Relaxed structures: Lu2O2Se

Films of Lu2O2Se with (11-20) faces were cut to different thicknesses. Each has the bulk's composition, and bare surfaces. Indices refer to the conventional cell of the ordered crystal (P-3m1). The in-plane lattice was held at the bulk's, and all atoms relaxed.

Lu2O2Se (P-3m1), relaxed in HSE06 (VASP):
{"group": "P-3m1", "cell": {"a": 3.759, "c": 6.71}, "sites": [["Lu", "2d", "1/3", "2/3", 0.2912], ["O", "2d", "1/3", "2/3", 0.6259], ["Se", "1a", 0, 0, 0]]}

Lu2O2Se (P-3m1), relaxed in r2SCAN (VASP):
{"group": "P-3m1", "cell": {"a": 3.752, "c": 6.689}, "sites": [["Lu", "2d", "1/3", "2/3", 0.2909], ["O", "2d", "1/3", "2/3", 0.6259], ["Se", "1a", 0, 0, 0]]}

The (11-20) surface of Lu2O2Se (P-3m1), 3.7 Å film, relaxed in HSE06 (VASP):
10
Lattice="6.7107 0 0 0 6.5111 0 0 0 14.8616" pbc="T T F"
Se 0 3.256 6.271
O 2.575 1.034 6.531
O 4.136 5.477 6.531
Lu 4.75 1.017 6.77
Lu 1.961 5.494 6.77
Lu 1.961 2.239 8.092
Lu 4.75 4.272 8.092
O 4.136 2.221 8.331
O 2.575 4.29 8.331
Se 0 0 8.591

The (11-20) surface of Lu2O2Se (P-3m1), 3.7 Å film, relaxed in PBEsol (GPAW):
10
Lattice="6.6442 0 0 0 6.443 0 0 0 14.8616" pbc="T T F"
Se 0 3.221 6.287
O 2.546 1.031 6.523
O 4.098 5.412 6.523
Lu 4.708 1.015 6.769
Lu 1.937 5.428 6.769
Lu 1.937 2.207 8.092
Lu 4.708 4.236 8.092
O 4.098 2.191 8.339
O 2.546 4.252 8.339
Se 0 0 8.575

The (11-20) surface of Lu2O2Se (P-3m1), 3.7 Å film, relaxed in r2SCAN (VASP):
10
Lattice="6.6892 0 0 0 6.4989 0 0 0 14.8616" pbc="T T F"
Se 0 3.249 6.274
O 2.566 1.036 6.525
O 4.123 5.463 6.525
Lu 4.739 1.018 6.767
Lu 1.95 5.481 6.767
Lu 1.95 2.231 8.094
Lu 4.739 4.268 8.094
O 4.123 2.214 8.337
O 2.566 4.285 8.337
Se 0 0 8.588

The (11-20) surface of Lu2O2Se (P-3m1), 5.6 Å film, relaxed in HSE06 (VASP):
15
Lattice="6.7107 0 0 0 6.5111 0 0 0 16.7233" pbc="T T F"
Se 0 3.256 6.243
O 2.53 1.017 6.611
Lu 4.65 1.06 6.616
Lu 2.061 5.451 6.616
O 4.18 5.494 6.611
Se 0 0 8.362
Lu 1.848 2.193 8.362
O 4.215 2.185 8.362
O 2.495 4.326 8.362
Lu 4.863 4.318 8.362
O 2.53 1.017 10.113
Lu 4.65 1.06 10.107
Lu 2.061 5.451 10.107
O 4.18 5.494 10.113
Se 0 3.256 10.48

The (11-20) surface of Lu2O2Se (P-3m1), 5.6 Å film, relaxed in PBEsol (GPAW):
15
Lattice="6.6442 0 0 0 6.443 0 0 0 16.7233" pbc="T T F"
Se 0 3.221 6.277
O 2.498 1.015 6.611
Lu 4.61 1.052 6.628
Lu 2.034 5.391 6.628
O 4.147 5.428 6.611
Se 0 0 8.362
Lu 1.831 2.167 8.362
O 4.169 2.162 8.362
O 2.475 4.281 8.362
Lu 4.813 4.276 8.362
O 2.498 1.015 10.112
Lu 4.61 1.052 10.095
Lu 2.034 5.391 10.095
O 4.147 5.428 10.112
Se 0 3.221 10.446

The (11-20) surface of Lu2O2Se (P-3m1), 5.6 Å film, relaxed in r2SCAN (VASP):
15
Lattice="6.6892 0 0 0 6.4989 0 0 0 16.7233" pbc="T T F"
Se 0 3.249 6.247
O 2.519 1.018 6.609
Lu 4.639 1.063 6.616
Lu 2.05 5.435 6.616
O 4.17 5.481 6.609
Se 0 0 8.362
Lu 1.842 2.185 8.362
O 4.198 2.184 8.362
O 2.491 4.314 8.362
Lu 4.847 4.314 8.362
O 2.519 1.018 10.114
Lu 4.639 1.063 10.107
Lu 2.05 5.435 10.107
O 4.17 5.481 10.114
Se 0 3.249 10.476

The (11-20) surface of Lu2O2Se (P-3m1), 7.4 Å film, relaxed in HSE06 (VASP):
20
Lattice="6.7107 0 0 0 6.5111 0 0 0 18.5849" pbc="T T F"
Se 0 3.256 6.24
O 2.563 1.03 6.579
O 4.147 5.481 6.579
Lu 4.69 1.053 6.661
Lu 2.021 5.458 6.661
Se 0 0 8.326
Lu 1.92 2.19 8.258
Lu 4.791 4.321 8.258
O 4.222 2.175 8.403
O 2.488 4.336 8.403
O 2.488 1.081 10.182
O 4.222 5.43 10.182
Lu 4.791 1.065 10.327
Se 0 3.256 10.258
Lu 1.92 5.446 10.327
Lu 2.021 2.202 11.924
Lu 4.69 4.309 11.924
O 4.147 2.226 12.006
O 2.563 4.285 12.006
Se 0 0 12.345

The (11-20) surface of Lu2O2Se (P-3m1), 7.4 Å film, relaxed in PBEsol (GPAW):
20
Lattice="6.6442 0 0 0 6.443 0 0 0 18.5849" pbc="T T F"
Se 0 3.221 6.283
O 2.532 1.027 6.589
O 4.112 5.416 6.589
Lu 4.651 1.046 6.684
Lu 1.993 5.397 6.684
Se 0 0 8.343
Lu 1.899 2.164 8.269
Lu 4.745 4.279 8.269
O 4.181 2.152 8.416
O 2.463 4.291 8.416
O 2.463 1.069 10.169
Se 0 3.221 10.242
O 4.181 5.374 10.169
Lu 4.745 1.057 10.316
Lu 1.899 5.386 10.316
Lu 1.993 2.175 11.901
Lu 4.651 4.268 11.901
O 4.112 2.195 11.996
O 2.532 4.248 11.996
Se 0 0 12.302

The (11-20) surface of Lu2O2Se (P-3m1), 7.4 Å film, relaxed in r2SCAN (VASP):
20
Lattice="6.6892 0 0 0 6.4989 0 0 0 18.5849" pbc="T T F"
Se 0 3.249 6.243
O 2.555 1.029 6.578
O 4.134 5.47 6.578
Lu 4.683 1.058 6.661
Lu 2.006 5.44 6.661
Se 0 0 8.328
Lu 1.914 2.181 8.26
Lu 4.776 4.318 8.26
O 4.208 2.173 8.407
O 2.481 4.326 8.407
O 2.481 1.076 10.178
O 4.208 5.423 10.178
Lu 4.776 1.069 10.324
Se 0 3.249 10.257
Lu 1.914 5.43 10.324
Lu 2.006 2.191 11.924
Lu 4.683 4.308 11.924
O 4.134 2.22 12.007
O 2.555 4.279 12.007
Se 0 0 12.342
